Relaxed structures: InGaPAs

In InGaPAs, every P atom was replaced by N or Sb. Each began in the structure of InGaPAs, and the atoms and the lattice relaxed within its symmetry.

InGaPAs (R3m), relaxed in r2SCAN (VASP):
{"group": "R3m", "cell": {"a": 4.092, "c": 20.059}, "sites": [["As", "3a", 0, 0, 0.6297], ["Ga", "3a", 0, 0, 0.0024], ["In", "3a", 0, 0, 0.498], ["P", "3a", 0, 0, 0.1199]]}

InGaNAs (R3m), relaxed in r2SCAN (VASP):
{"group": "R3m", "cell": {"a": 3.77, "c": 18.515}, "sites": [["As", "3a", 0, 0, 0.3709], ["Ga", "3a", 0, 0, 0.9856], ["In", "3a", 0, 0, 0.5132], ["N", "3a", 0, 0, 0.8804]]}

InGaNAs (R3m), relaxed in LDA (CP2K):
{"group": "R3m", "cell": {"a": 3.731, "c": 18.419}, "sites": [["As", "3a", 0, 0, 0.6287], ["Ga", "3a", 0, 0, 0.0147], ["In", "3a", 0, 0, 0.4868], ["N", "3a", 0, 0, 0.1198]]}
